Nd2MnReGe2 (P-4m2)

Nd2MnReGe2 was built from NdMnGe (P4/nmm) by making a 1 + 1 superlattice of Mn and Re (100) planes.

Method
PBEsol: plane-wave DFT (VASP), gave the structure
PET-OMat-S: machine-learned potential, relaxed for itself
TM: meta-GGA DFT (VASP), at the PBEsol geometry

Computing times, on virtual CPUs of a shared Intel Xeon server
Method | k-points | One run
PBEsol (VASP) | 10×10×6 | not given
r2SCAN (VASP) | 10×10×6 | not given
TM (VASP) | 10×10×6 | not given
PET-OMat-S | n/a | under 1 s on 1 CPU
PBEsol+DMFT (w2dynamics) | 10×10×6 | 6.9 min on 8 CPUs
One run is the wall time to compute the 6-atom cell from scratch, at fixed geometry with those k-points, plus any analysis of its bands, orbitals and charges, which differs between methods. DMFT's k-points and times are for primitive cells, which can have fewer atoms, and one run covers its bands and all the iterations of its loop.

The formation energy's elemental references include antiferromagnetic fcc Mn. PBEsol: Without U the 4f levels lie too near the Fermi level. TM: Without U the 4f levels lie too near the Fermi level. TM is Tao and Mo's meta-GGA, which comes from an expansion of the density matrix. The density of states is a broadened average over interpolated bands, and can be 20% or more from the value at the Fermi level itself. The spins were started parallel, and another order may lie lower.

Structure
The crystal is tetragonal (P-4m2). Its primitive cell in POSCAR format:
Nd2MnReGe2
1.0
-4.0338 0 0
0 0 -4.0338
0 -7.3198 0
Re Mn Ge Nd
1 1 2 2
Direct
0 0 0
0.5 0.5 0
0 0.5 0.7912
0.5 0 0.2088
0 0.5 0.3373
0.5 0 0.6627

Stability
At 0 K, PET-OMat-S finds a vibration that is very soft or unstable.

Properties
Property | PBEsol | PET-OMat-S | TM
Formation energy (eV/atom) | −0.382 | −0.423 | n/a
Spin moment per atom (μB) | 1.67 | n/a | 1.69
Volume per atom (Å³) | 19.85 | 21.21 | n/a
Bulk modulus (GPa) | n/a | 86 | n/a
Density of states within 0.4 eV of E_F (states/eV per atom) | 2.55 | n/a | 1.18

It has no band gap in PBEsol, and the states at the Fermi level are mainly Nd f. Dynamical mean-field theory (PBEsol+DMFT in w2dynamics; U = 6 eV and J = 0.76 eV on Mn d; no 4f states) describes the paramagnet at 600 K. Such results depend on U and J. The paramagnet is a bad metal, in which d electrons of Mn scatter too strongly to form quasiparticles, so it has no mass enhancement. It has unscreened d moments of up to 2.8 μB.